Relaxed structures: Hf3Si2

In Hf3Si2, one Si atom in 12 was replaced by Li, Pt or Au. All runs used one cell of 30 atoms, in which the atoms and the lattice relaxed.

Hf3Si2 (P4/mbm), relaxed in vdW-DF2 (VASP):
{"group": "P4/mbm", "cell": {"a": 7.121, "c": 3.739}, "sites": [["Hf", "2a", 0, 0, 0], ["Hf", "4h", 0.1735, 0.6735, 0.5], ["Si", "4g", 0.1242, 0.3758, 0]]}

Li substituting for Si in Hf3Si2 (P4/mbm), 1 in 12, relaxed in r2SCAN (VASP):
{"group": "Amm2", "cell": {"a": 10.864, "b": 9.962, "c": 9.948}, "sites": [["Hf", "2b", 0.5, 0, 0.3252], ["Hf", "2b", 0.5, 0, 0.6766], ["Hf", "4c", 0.1666, 0, 0.327], ["Hf", "4c", 0.1678, 0, 0.6676], ["Hf", "4d", 0, 0.249, 0.2479], ["Hf", "4e", 0.5, 0.1717, 0.0002], ["Hf", "8f", 0.1682, 0.1779, 0.003], ["Hf", "8f", 0.3324, 0.2498, 0.7496], ["Li", "2a", 0, 0, 0.8808], ["Si", "2a", 0, 0, 0.1217], ["Si", "4c", 0.3278, 0, 0.8771], ["Si", "4c", 0.3326, 0, 0.1239], ["Si", "4d", 0, 0.1233, 0.4987], ["Si", "8f", 0.3353, 0.1232, 0.5001]]}

Li substituting for Si in Hf3Si2 (P4/mbm), 1 in 12, relaxed in PBEsol (VASP):
{"group": "Amm2", "cell": {"a": 10.768, "b": 9.916, "c": 9.901}, "sites": [["Hf", "2b", 0.5, 0, 0.3246], ["Hf", "2b", 0.5, 0, 0.6773], ["Hf", "4c", 0.1665, 0, 0.3265], ["Hf", "4c", 0.1679, 0, 0.6686], ["Hf", "4d", 0, 0.2495, 0.2482], ["Hf", "4e", 0.5, 0.172, 0.0001], ["Hf", "8f", 0.168, 0.1781, 0.0029], ["Hf", "8f", 0.3324, 0.2498, 0.7495], ["Li", "2a", 0, 0, 0.881], ["Si", "2a", 0, 0, 0.1214], ["Si", "4c", 0.328, 0, 0.8771], ["Si", "4c", 0.3324, 0, 0.1239], ["Si", "4d", 0, 0.1232, 0.4988], ["Si", "8f", 0.3354, 0.1232, 0.5]]}

Li substituting for Si in Hf3Si2 (P4/mbm), 1 in 12, relaxed in vdW-DF2 (VASP):
{"group": "Amm2", "cell": {"a": 11.096, "b": 10.147, "c": 10.121}, "sites": [["Hf", "2b", 0.5, 0, 0.3252], ["Hf", "2b", 0.5, 0, 0.6771], ["Hf", "4c", 0.1662, 0, 0.3262], ["Hf", "4c", 0.1667, 0, 0.669], ["Hf", "4d", 0, 0.25, 0.7485], ["Hf", "4e", 0.5, 0.1721, 0.0001], ["Hf", "8f", 0.1679, 0.1779, 0.0025], ["Hf", "8f", 0.3325, 0.25, 0.7495], ["Li", "2a", 0, 0, 0.8815], ["Si", "2a", 0, 0, 0.1205], ["Si", "4c", 0.3278, 0, 0.8765], ["Si", "4c", 0.3327, 0, 0.1245], ["Si", "4d", 0, 0.1238, 0.4985], ["Si", "8f", 0.335, 0.1237, 0.5002]]}

Pt substituting for Si in Hf3Si2 (P4/mbm), 1 in 12, relaxed in r2SCAN (VASP):
{"group": "Amm2", "cell": {"a": 11.011, "b": 9.91, "c": 9.925}, "sites": [["Hf", "2b", 0.5, 0, 0.3258], ["Hf", "2b", 0.5, 0, 0.6739], ["Hf", "4c", 0.1681, 0, 0.3253], ["Hf", "4c", 0.1693, 0, 0.6702], ["Hf", "4d", 0, 0.2476, 0.7504], ["Hf", "4e", 0.5, 0.1725, 0.9999], ["Hf", "8f", 0.1695, 0.1761, 0.0031], ["Hf", "8f", 0.3359, 0.2499, 0.2497], ["Pt", "2a", 0, 0, 0.8753], ["Si", "2a", 0, 0, 0.1263], ["Si", "4c", 0.3331, 0, 0.8766], ["Si", "4c", 0.3338, 0, 0.1234], ["Si", "4d", 0, 0.1236, 0.4988], ["Si", "8f", 0.3355, 0.1236, 0.4996]]}

Pt substituting for Si in Hf3Si2 (P4/mbm), 1 in 12, relaxed in PBEsol (VASP):
{"group": "Amm2", "cell": {"a": 10.909, "b": 9.87, "c": 9.882}, "sites": [["Hf", "2b", 0.5, 0, 0.3251], ["Hf", "2b", 0.5, 0, 0.6746], ["Hf", "4c", 0.1679, 0, 0.3249], ["Hf", "4c", 0.1694, 0, 0.6708], ["Hf", "4d", 0, 0.2476, 0.7503], ["Hf", "4e", 0.5, 0.173, 0], ["Hf", "8f", 0.1694, 0.1762, 0.0031], ["Hf", "8f", 0.3352, 0.25, 0.7497], ["Pt", "2a", 0, 0, 0.8754], ["Si", "2a", 0, 0, 0.1261], ["Si", "4c", 0.3331, 0, 0.8767], ["Si", "4c", 0.3337, 0, 0.1236], ["Si", "4d", 0, 0.1237, 0.4987], ["Si", "8f", 0.3355, 0.1235, 0.4994]]}

Pt substituting for Si in Hf3Si2 (P4/mbm), 1 in 12, relaxed in vdW-DF2 (VASP):
{"group": "Amm2", "cell": {"a": 11.252, "b": 10.103, "c": 10.114}, "sites": [["Hf", "2b", 0.5, 0, 0.3249], ["Hf", "2b", 0.5, 0, 0.6751], ["Hf", "4c", 0.1684, 0, 0.3251], ["Hf", "4c", 0.1699, 0, 0.6689], ["Hf", "4d", 0, 0.2486, 0.7499], ["Hf", "4e", 0.5, 0.1722, 0.0001], ["Hf", "8f", 0.17, 0.1774, 0.0041], ["Hf", "8f", 0.3358, 0.25, 0.2497], ["Pt", "2a", 0, 0, 0.8743], ["Si", "2a", 0, 0, 0.1277], ["Si", "4c", 0.3321, 0, 0.876], ["Si", "4c", 0.3337, 0, 0.1241], ["Si", "4d", 0, 0.1243, 0.4984], ["Si", "8f", 0.3362, 0.124, 0.4994]]}

Au substituting for Si in Hf3Si2 (P4/mbm), 1 in 12, relaxed in r2SCAN (VASP):
{"group": "Amm2", "cell": {"a": 10.968, "b": 9.95, "c": 9.949}, "sites": [["Au", "2a", 0, 0, 0.8742], ["Hf", "2b", 0.5, 0, 0.325], ["Hf", "2b", 0.5, 0, 0.6752], ["Hf", "4c", 0.1678, 0, 0.3264], ["Hf", "4c", 0.1701, 0, 0.6671], ["Hf", "4d", 0, 0.2478, 0.2493], ["Hf", "4e", 0.5, 0.1716, 0.9998], ["Hf", "8f", 0.1698, 0.1782, 0.0044], ["Hf", "8f", 0.3357, 0.25, 0.2497], ["Si", "2a", 0, 0, 0.1272], ["Si", "4c", 0.3309, 0, 0.8766], ["Si", "4c", 0.3332, 0, 0.1234], ["Si", "4d", 0, 0.1236, 0.4996], ["Si", "8f", 0.3365, 0.1235, 0.4994]]}

Au substituting for Si in Hf3Si2 (P4/mbm), 1 in 12, relaxed in PBEsol (VASP):
{"group": "Amm2", "cell": {"a": 10.867, "b": 9.909, "c": 9.906}, "sites": [["Au", "2a", 0, 0, 0.8743], ["Hf", "2b", 0.5, 0, 0.3242], ["Hf", "2b", 0.5, 0, 0.6759], ["Hf", "4c", 0.1676, 0, 0.326], ["Hf", "4c", 0.1704, 0, 0.6678], ["Hf", "4d", 0, 0.2481, 0.2494], ["Hf", "4e", 0.5, 0.172, 0.9998], ["Hf", "8f", 0.1696, 0.1784, 0.0043], ["Hf", "8f", 0.3352, 0.25, 0.7497], ["Si", "2a", 0, 0, 0.1268], ["Si", "4c", 0.3309, 0, 0.8767], ["Si", "4c", 0.3331, 0, 0.1235], ["Si", "4d", 0, 0.1236, 0.4996], ["Si", "8f", 0.3366, 0.1234, 0.4992]]}

Au substituting for Si in Hf3Si2 (P4/mbm), 1 in 12, relaxed in vdW-DF2 (VASP):
{"group": "Amm2", "cell": {"a": 11.203, "b": 10.149, "c": 10.144}, "sites": [["Au", "2a", 0, 0, 0.8729], ["Hf", "2b", 0.5, 0, 0.3242], ["Hf", "2b", 0.5, 0, 0.6765], ["Hf", "4c", 0.1681, 0, 0.3264], ["Hf", "4c", 0.1712, 0, 0.6654], ["Hf", "4d", 0, 0.2466, 0.2488], ["Hf", "4e", 0.5, 0.1711, 0], ["Hf", "8f", 0.1704, 0.1796, 0.0054], ["Hf", "8f", 0.3358, 0.25, 0.7497], ["Si", "2a", 0, 0, 0.1288], ["Si", "4c", 0.3299, 0, 0.8761], ["Si", "4c", 0.3331, 0, 0.1241], ["Si", "4d", 0, 0.1243, 0.4995], ["Si", "8f", 0.3373, 0.124, 0.4992]]}
